Relaxed structures: TaMoReSe6

Sheets with different numbers of layers were taken from layered TaMoReSe6, stacked as in the bulk. Each sheet stands free in vacuum, and its atoms and in-plane lattice relaxed.

TaMoReSe6 (Cm), relaxed in rVV10 (our DFT code):
{"group": "Cm", "cell": {"a": 13.256, "b": 3.379, "c": 10.161, "beta": 121.5}, "sites": [["Mo", "2a", 0.4457, 0, 0.8904], ["Re", "2a", 0.11, 0, 0.2213], ["Se", "2a", 0.0059, 0, 0.7503], ["Se", "2a", 0.1036, 0, 0.4695], ["Se", "2a", 0.1685, 0.5, 0.0843], ["Se", "2a", 0.2752, 0.5, 0.8107], ["Se", "2a", 0.3348, 0, 0.4098], ["Se", "2a", 0.4436, 0, 0.1404], ["Ta", "2a", 0.2781, 0.5, 0.5571]]}

TaMoReSe6 (Cm), relaxed in BEEF-vdW (VASP):
{"group": "Cm", "cell": {"a": 14.166, "b": 3.356, "c": 10.407, "beta": 124.18}, "sites": [["Mo", "2a", 0.4454, 0, 0.8907], ["Re", "2a", 0.1103, 0, 0.2213], ["Se", "2a", 0.1119, 0, 0.4674], ["Se", "2a", 0.16, 0.5, 0.0857], ["Se", "2a", 0.2832, 0.5, 0.8089], ["Se", "2a", 0.3267, 0, 0.4111], ["Se", "2a", 0.4523, 0, 0.1395], ["Se", "2a", 0.4975, 0.5, 0.7523], ["Ta", "2a", 0.2781, 0.5, 0.5568]]}

TaMoReSe6 (Cm), relaxed in r2SCAN+rVV10 (our DFT code):
{"group": "Cm", "cell": {"a": 13.255, "b": 3.326, "c": 10.072, "beta": 122.1}, "sites": [["Mo", "2a", 0.0543, 0.5, 0.1094], ["Re", "2a", 0.39, 0.5, 0.779], ["Se", "2a", 0.0541, 0.5, 0.8599], ["Se", "2a", 0.1674, 0.5, 0.59], ["Se", "2a", 0.2229, 0, 0.1898], ["Se", "2a", 0.3335, 0, 0.9149], ["Se", "2a", 0.3946, 0.5, 0.5317], ["Se", "2a", 0.496, 0.5, 0.249], ["Ta", "2a", 0.2218, 0, 0.4427]]}

TaMoReSe6 (Cm), relaxed in optB88-vdW (CP2K):
{"group": "Cm", "cell": {"a": 13.433, "b": 3.368, "c": 10.199, "beta": 122.12}, "sites": [["Mo", "2a", 0.4456, 0, 0.8905], ["Re", "2a", 0.1102, 0, 0.2214], ["Se", "2a", 0.0035, 0, 0.75], ["Se", "2a", 0.1061, 0, 0.4691], ["Se", "2a", 0.1668, 0.5, 0.0851], ["Se", "2a", 0.2766, 0.5, 0.8094], ["Se", "2a", 0.3327, 0, 0.4106], ["Se", "2a", 0.4459, 0, 0.1406], ["Ta", "2a", 0.278, 0.5, 0.5569]]}

A sheet of TaMoReSe6 (Cm), 1 layer, relaxed in HSE06+D3 (VASP):
9
Lattice="3.2905 0 0 -1.6453 8.5366 0 0 0 16.4322" pbc="T T F"
Se 0 1.867 6.537
Se 1.645 4.794 6.535
Se 0 7.577 6.595
Mo 1.645 0.928 8.216
Ta 0 3.777 8.216
Re 1.645 6.656 8.216
Se 0 7.577 9.837
Se 0 1.867 9.895
Se 1.645 4.794 9.897

A sheet of TaMoReSe6 (Cm), 1 layer, relaxed in rVV10 (our DFT code):
9
Lattice="3.372 0 0 -1.686 8.7416 0 0 0 16.4322" pbc="T T F"
Se 0 1.917 6.503
Se 1.686 4.901 6.502
Se 0 7.761 6.558
Mo 1.686 0.957 8.216
Ta 0 3.872 8.216
Re 1.686 6.809 8.216
Se 0 1.917 9.929
Se 1.686 4.901 9.93
Se 0 7.761 9.874

A sheet of TaMoReSe6 (Cm), 1 layer, relaxed in r2SCAN+D3(BJ) (our DFT code):
9
Lattice="3.3229 0 0 -1.6615 8.6213 0 0 0 16.4322" pbc="T T F"
Se 0 1.89 6.534
Se 1.661 4.837 6.535
Se 0 7.652 6.591
Mo 1.661 0.943 8.216
Ta 0 3.816 8.216
Re 1.661 6.717 8.216
Se 0 7.652 9.841
Se 0 1.89 9.898
Se 1.661 4.837 9.897

A sheet of TaMoReSe6 (Cm), 1 layer, relaxed in BEEF-vdW (VASP):
9
Lattice="3.3519 0 0 -1.6759 8.6869 0 0 0 16.4322" pbc="T T F"
Se 0 1.905 6.514
Se 1.676 4.871 6.511
Se 0 7.71 6.571
Mo 1.676 0.95 8.216
Ta 0 3.85 8.216
Re 1.676 6.765 8.216
Se 0 1.905 9.918
Se 1.676 4.871 9.921
Se 0 7.71 9.861

A sheet of TaMoReSe6 (Cm), 1 layer, relaxed in r2SCAN+rVV10 (our DFT code):
9
Lattice="3.3219 0 0 -1.6609 8.6163 0 0 0 16.4322" pbc="T T F"
Se 0 1.889 6.534
Se 1.661 4.834 6.534
Se 0 7.647 6.591
Mo 1.661 0.942 8.216
Ta 0 3.814 8.216
Re 1.661 6.713 8.216
Se 0 7.647 9.841
Se 0 1.889 9.898
Se 1.661 4.834 9.898

A sheet of TaMoReSe6 (Cm), 1 layer, relaxed in optB88-vdW (CP2K):
9
Lattice="3.3601 0 0 -1.68 8.7133 0 0 0 16.4322" pbc="T T F"
Se 0 1.918 6.509
Se 1.68 4.882 6.513
Se 0 7.731 6.564
Mo 1.68 0.954 8.216
Ta 0 3.86 8.216
Re 1.68 6.785 8.216
Se 0 1.918 9.923
Se 1.68 4.882 9.919
Se 0 7.731 9.868

A sheet of TaMoReSe6 (Cm), 2 layers, relaxed in HSE06+D3 (VASP):
18
Lattice="3.2895 0 0 -1.6448 8.5321 0 0 0 22.9847" pbc="T T F"
Se 0 1.868 6.494
Se 1.645 4.795 6.495
Se 0 7.574 6.555
Mo 1.645 0.93 8.174
Ta 0 3.776 8.174
Re 1.645 6.655 8.177
Se 0 7.577 9.797
Se 0 1.868 9.852
Se 1.645 4.791 9.854
Se 1.645 2.839 13.13
Se 0 5.76 13.134
Se 0 0.006 13.187
Mo 0 1.896 14.805
Ta 1.645 4.746 14.813
Re 0 7.621 14.811
Se 0 0.012 16.43
Se 1.645 2.833 16.486
Se 0 5.762 16.494

A sheet of TaMoReSe6 (Cm), 2 layers, relaxed in rVV10 (our DFT code):
18
Lattice="3.3754 0 0 -1.6877 8.7499 0 0 0 22.9847" pbc="T T F"
Se 0 1.923 6.493
Se 1.688 4.912 6.493
Se 0 7.771 6.553
Mo 1.688 0.964 8.206
Ta 0 3.88 8.205
Re 1.688 6.82 8.211
Se 0 1.924 9.916
Se 1.688 4.905 9.919
Se 0 7.776 9.868
Se 0 0.004 13.115
Se 1.688 2.916 13.063
Se 0 5.894 13.071
Mo 0 1.949 14.771
Ta 1.688 4.869 14.783
Re 0 7.806 14.779
Se 0 0.012 16.432
Se 1.688 2.906 16.486
Se 0 5.899 16.497

A sheet of TaMoReSe6 (Cm), 2 layers, relaxed in r2SCAN+D3(BJ) (our DFT code):
18
Lattice="3.3233 0 0 -1.6616 8.62 0 0 0 22.9847" pbc="T T F"
Se 0 1.893 6.542
Se 1.662 4.841 6.546
Se 0 7.653 6.604
Mo 1.662 0.947 8.225
Ta 0 3.819 8.225
Re 1.662 6.72 8.229
Se 0 1.893 9.904
Se 1.662 4.836 9.906
Se 0 7.657 9.852
Se 0 0.003 13.13
Se 1.662 2.872 13.075
Se 0 5.812 13.084
Mo 0 1.919 14.753
Ta 1.662 4.794 14.763
Re 0 7.693 14.76
Se 0 0.01 16.381
Se 1.662 2.863 16.437
Se 0 5.815 16.444

A sheet of TaMoReSe6 (Cm), 2 layers, relaxed in BEEF-vdW (VASP):
18
Lattice="3.3536 0 0 -1.6768 8.6915 0 0 0 22.9847" pbc="T T F"
Se 0 1.903 6.265
Se 1.677 4.87 6.263
Se 0 7.71 6.323
Mo 1.677 0.947 7.966
Ta 0 3.848 7.968
Re 1.677 6.765 7.968
Se 0 7.711 9.613
Se 0 1.902 9.668
Se 1.677 4.869 9.672
Se 1.677 2.901 13.314
Se 0 5.868 13.315
Se 0 0.014 13.371
Mo 0 1.944 15.015
Ta 1.677 4.846 15.018
Re 0 7.762 15.019
Se 0 0.017 16.662
Se 1.677 2.899 16.718
Se 0 5.868 16.723

A sheet of TaMoReSe6 (Cm), 2 layers, relaxed in r2SCAN+rVV10 (our DFT code):
18
Lattice="3.3234 0 0 -1.6617 8.6209 0 0 0 22.9847" pbc="T T F"
Se 0 1.892 6.523
Se 1.662 4.841 6.526
Se 0 7.653 6.583
Mo 1.662 0.946 8.205
Ta 0 3.818 8.206
Re 1.662 6.72 8.21
Se 0 7.657 9.834
Se 0 1.892 9.887
Se 1.662 4.836 9.888
Se 0 0.004 13.149
Se 1.662 2.873 13.093
Se 0 5.814 13.102
Mo 0 1.921 14.773
Ta 1.662 4.796 14.782
Re 0 7.695 14.78
Se 0 0.011 16.401
Se 1.662 2.865 16.457
Se 0 5.817 16.463

A sheet of TaMoReSe6 (Cm), 2 layers, relaxed in optB88-vdW (CP2K):
18
Lattice="3.3639 0 0 -1.682 8.7234 0 0 0 22.9847" pbc="T T F"
Se 0 1.919 6.456
Se 1.682 4.889 6.463
Se 0 7.739 6.514
Mo 1.682 0.956 8.163
Ta 0 3.863 8.164
Re 1.682 6.794 8.167
Se 0 7.742 9.819
Se 0 1.92 9.869
Se 1.682 4.885 9.865
Se 1.682 2.918 13.112
Se 0 5.879 13.123
Se 0 0.005 13.165
Mo 0 1.948 14.815
Ta 1.682 4.859 14.824
Re 0 7.785 14.822
Se 0 0.011 16.47
Se 1.682 2.911 16.524
Se 0 5.882 16.527

A sheet of TaMoReSe6 (Cm), 3 layers, relaxed in HSE06+D3 (VASP):
27
Lattice="3.2896 0 0 -1.6448 8.5324 0 0 0 29.5372" pbc="T T F"
Se 0 1.868 6.483
Se 1.645 4.795 6.484
Se 0 7.574 6.544
Mo 1.645 0.93 8.163
Ta 0 3.777 8.164
Re 1.645 6.654 8.167
Se 0 1.868 9.841
Se 1.645 4.791 9.844
Se 0 7.577 9.786
Se 0 0.006 13.147
Se 1.645 2.841 13.088
Se 0 5.762 13.094
Mo 0 1.898 14.763
Ta 1.645 4.747 14.771
Re 0 7.623 14.772
Se 0 0.015 16.389
Se 1.645 2.834 16.442
Se 0 5.761 16.451
Se 1.645 0.977 19.75
Se 0 3.811 19.693
Se 1.645 6.732 19.698
Re 0 0.061 21.374
Mo 1.645 2.868 21.369
Ta 0 5.717 21.376
Se 1.645 0.984 22.994
Se 0 3.805 23.05
Se 1.645 6.734 23.057

A sheet of TaMoReSe6 (Cm), 3 layers, relaxed in rVV10 (our DFT code):
27
Lattice="3.3766 0 0 -1.6883 8.7544 0 0 0 29.5372" pbc="T T F"
Se 0 1.927 6.491
Se 1.688 4.918 6.492
Se 0 7.778 6.552
Mo 1.688 0.967 8.204
Ta 0 3.885 8.203
Re 1.688 6.827 8.209
Se 0 1.928 9.914
Se 1.688 4.911 9.917
Se 0 7.783 9.865
Se 0 0.006 13.11
Se 1.688 2.921 13.052
Se 0 5.903 13.063
Mo 0 1.954 14.761
Ta 1.688 4.874 14.772
Re 0 7.814 14.775
Se 0 0.019 16.426
Se 1.688 2.912 16.474
Se 0 5.901 16.485
Se 0 3.912 19.617
Se 1.688 6.892 19.626
Se 1.688 0.998 19.67
Re 0 0.05 21.334
Mo 1.688 2.943 21.325
Ta 0 5.865 21.338
Se 1.688 1.006 22.986
Se 0 3.902 23.039
Se 1.688 6.896 23.05

A sheet of TaMoReSe6 (Cm), 3 layers, relaxed in r2SCAN+D3(BJ) (our DFT code):
27
Lattice="3.3228 0 0 -1.6614 8.6193 0 0 0 29.5372" pbc="T T F"
Se 0 1.893 6.552
Se 1.661 4.841 6.556
Se 0 7.653 6.613
Mo 1.661 0.947 8.234
Ta 0 3.819 8.235
Re 1.661 6.72 8.239
Se 0 1.893 9.914
Se 1.661 4.836 9.916
Se 0 7.657 9.862
Se 0 0.005 13.143
Se 1.661 2.875 13.084
Se 0 5.816 13.095
Mo 0 1.923 14.762
Ta 1.661 4.797 14.772
Re 0 7.696 14.773
Se 0 0.017 16.393
Se 1.661 2.867 16.443
Se 0 5.815 16.452
Se 0 3.853 19.617
Se 1.661 6.793 19.627
Se 1.661 0.984 19.673
Re 0 0.055 21.303
Mo 1.661 2.9 21.295
Ta 0 5.775 21.306
Se 1.661 0.992 22.924
Se 0 3.844 22.979
Se 1.661 6.796 22.987

A sheet of TaMoReSe6 (Cm), 3 layers, relaxed in BEEF-vdW (VASP):
27
Lattice="3.3542 0 0 -1.6771 8.6931 0 0 0 29.5372" pbc="T T F"
Se 0 1.9 6.017
Se 1.677 4.869 6.015
Se 0 7.708 6.075
Mo 1.677 0.944 7.718
Ta 0 3.846 7.719
Re 1.677 6.763 7.72
Se 0 1.9 9.42
Se 1.677 4.868 9.424
Se 0 7.71 9.365
Se 0 0.008 13.123
Se 1.677 2.897 13.065
Se 0 5.864 13.067
Mo 0 1.939 14.766
Ta 1.677 4.842 14.77
Re 0 7.759 14.771
Se 0 0.013 16.414
Se 1.677 2.894 16.468
Se 0 5.863 16.475
Se 0 3.894 20.115
Se 1.677 6.861 20.115
Se 1.677 1.006 20.172
Re 0 0.063 21.819
Mo 1.677 2.937 21.816
Ta 0 5.839 21.819
Se 1.677 1.01 23.462
Se 0 3.892 23.518
Se 1.677 6.861 23.524

A sheet of TaMoReSe6 (Cm), 3 layers, relaxed in r2SCAN+rVV10 (our DFT code):
27
Lattice="3.324 0 0 -1.662 8.6228 0 0 0 29.5372" pbc="T T F"
Se 0 1.894 6.52
Se 1.662 4.843 6.523
Se 0 7.655 6.581
Mo 1.662 0.948 8.202
Ta 0 3.821 8.203
Re 1.662 6.722 8.207
Se 0 7.66 9.831
Se 0 1.894 9.884
Se 1.662 4.839 9.885
Se 0 0.005 13.141
Se 1.662 2.876 13.082
Se 0 5.818 13.093
Mo 0 1.924 14.762
Ta 1.662 4.799 14.772
Re 0 7.699 14.773
Se 0 0.016 16.394
Se 1.662 2.868 16.445
Se 0 5.817 16.454
Se 0 3.854 19.648
Se 1.662 0.985 19.704
Se 1.662 6.796 19.658
Re 0 0.055 21.335
Mo 1.662 2.902 21.328
Ta 0 5.778 21.337
Se 1.662 0.992 22.956
Se 0 3.846 23.011
Se 1.662 6.799 23.019

A sheet of TaMoReSe6 (Cm), 3 layers, relaxed in optB88-vdW (CP2K):
27
Lattice="3.3648 0 0 -1.6824 8.7269 0 0 0 29.5372" pbc="T T F"
Se 0 1.922 6.414
Se 1.682 4.892 6.421
Se 0 7.742 6.472
Mo 1.682 0.957 8.12
Ta 0 3.866 8.121
Re 1.682 6.797 8.124
Se 0 1.922 9.825
Se 1.682 4.888 9.823
Se 0 7.747 9.775
Se 0 0.004 13.115
Se 1.682 2.919 13.059
Se 0 5.883 13.072
Mo 0 1.949 14.762
Ta 1.682 4.86 14.772
Re 0 7.789 14.773
Se 0 0.014 16.42
Se 1.682 2.912 16.469
Se 0 5.882 16.474
Se 0 3.911 19.708
Se 1.682 6.874 19.72
Se 1.682 0.997 19.761
Re 0 0.054 21.417
Mo 1.682 2.94 21.411
Ta 0 5.852 21.42
Se 1.682 1.003 23.066
Se 0 3.904 23.119
Se 1.682 6.877 23.121
